Relaxed structures: InNbO4

In InNbO4, every In atom was replaced by Tl or Bi. Each began in the structure of InNbO4, and the atoms and the lattice relaxed within its symmetry.

InNbO4 (P2/c), relaxed in HSE06 (VASP):
{"group": "P2/c", "cell": {"a": 4.846, "b": 5.793, "c": 5.142, "beta": 91.11}, "sites": [["In", "2e", 0, 0.1808, 0.75], ["Nb", "2f", 0.5, 0.3235, 0.25], ["O", "4g", 0.2409, 0.1213, 0.1], ["O", "4g", 0.2868, 0.3967, 0.5616]]}

TlNbO4 (P2/c), relaxed in PBEsol (VASP):
{"group": "P2/c", "cell": {"a": 4.983, "b": 5.902, "c": 5.214, "beta": 91.72}, "sites": [["Nb", "2f", 0.5, 0.3238, 0.25], ["O", "4g", 0.2468, 0.1214, 0.106], ["O", "4g", 0.2923, 0.4047, 0.5548], ["Tl", "2e", 0, 0.192, 0.75]]}

BiNbO4 (P2/c), relaxed in HSE06 (VASP):
{"group": "P2/c", "cell": {"a": 5.243, "b": 5.64, "c": 5.365, "beta": 96.17}, "sites": [["Bi", "2e", 0, 0.2218, 0.75], ["Nb", "2f", 0.5, 0.3181, 0.25], ["O", "4g", 0.2526, 0.1008, 0.1148], ["O", "4g", 0.285, 0.4273, 0.5088]]}

TlNbO4 (P2/c), held on the lattice of InNbO4, relaxed in HSE06 (VASP):
{"group": "P2/c", "cell": {"a": 4.846, "b": 5.792, "c": 5.142, "beta": 91.12}, "sites": [["Nb", "2f", 0.5, 0.3194, 0.25], ["O", "4g", 0.2479, 0.1154, 0.1037], ["O", "4g", 0.2858, 0.4081, 0.5522], ["Tl", "2e", 0, 0.1939, 0.75]]}

TlNbO4 (P2/c), held on the lattice of InNbO4, relaxed in PBEsol (VASP):
{"group": "P2/c", "cell": {"a": 4.851, "b": 5.797, "c": 5.145, "beta": 91.01}, "sites": [["Nb", "2f", 0.5, 0.3185, 0.25], ["O", "4g", 0.249, 0.1116, 0.1029], ["O", "4g", 0.2839, 0.4121, 0.5505], ["Tl", "2e", 0, 0.1951, 0.75]]}

TlNbO4 (P2/c), held on the lattice of InNbO4, relaxed in r2SCAN (VASP):
{"group": "P2/c", "cell": {"a": 4.863, "b": 5.803, "c": 5.158, "beta": 91.02}, "sites": [["Nb", "2f", 0.5, 0.3165, 0.25], ["O", "4g", 0.249, 0.1113, 0.1024], ["O", "4g", 0.2835, 0.4113, 0.5492], ["Tl", "2e", 0, 0.1966, 0.75]]}
